IrPtPd4Ge8 (P-1)

This crystal was built from PtPd2Ge4 (C2/m) by replacing 50% of the Pt by Ir in an ordered pattern.

How was it computed?
The geometry is from r2SCAN (VASP, 500 eV cutoff) under symmetry constraints. Values from PBEsol (GPAW) and the machine-learned potential PET-OMat-S follow a separate relaxation.

Computing times, on virtual CPUs of a shared Intel Xeon server
Method | k-points | One run
r2SCAN (VASP) | 6×5×5 | not given
r2SCAN (GPAW) | 6×5×5 | 13 min on 8 CPUs
PBEsol (GPAW) | 6×5×5 | 3.7 min on 8 CPUs
rMS-RPBEl (VASP) | 6×5×5 | not given
PET-OMat-S | n/a | under 1 s on 1 CPU
One run is the wall time to compute the 14-atom cell from scratch, at fixed geometry with those k-points, plus any analysis of its bands, orbitals and charges, which differs between methods.

The density of states is a broadened average over interpolated bands, and can be 20% or more from the value at the Fermi level itself.

Where are the atoms?
The crystal is triclinic (P-1). Its primitive cell in extended XYZ format, in Å:
14
Lattice="-6.1371 -1.707 0.0088 0.0071 6.8013 -0.0042 -3.4115 1.7002 -5.6887" pbc="T T T"
Ge -3.594 1.686 -3.197
Ge -3.532 5.114 -3.142
Ge -6.009 1.681 -2.542
Ge -5.948 5.109 -2.487
Ge -5.24 6.822 -5.497
Ge -5.238 3.379 -5.45
Ge -4.304 3.416 -0.234
Ge -4.302 -0.027 -0.187
Pd -7.22 -0.051 -3.916
Pd -7.205 3.444 -3.902
Pd -2.336 3.351 -1.782
Pd -2.322 6.846 -1.768
Ir 0 0 0
Pt 0.004 3.401 -0.002

What is known of its stability?
At 0 K, PET-OMat-S finds it unstable, with imaginary vibration at the zone centre (down to 50i cm⁻¹).

What does the calculation predict?
Method | Formation energy (eV/atom) | Volume per atom (Å³) | Bulk modulus (GPa) | Density of states within 0.4 eV of E_F (states/eV per atom)
r2SCAN | −0.311 | 16.97 | n/a | 0.30
PBEsol | −0.383 | 16.59 | n/a | 0.32
PET-OMat-S | −0.341 | 17.40 | 114 | n/a

It has no band gap in r2SCAN.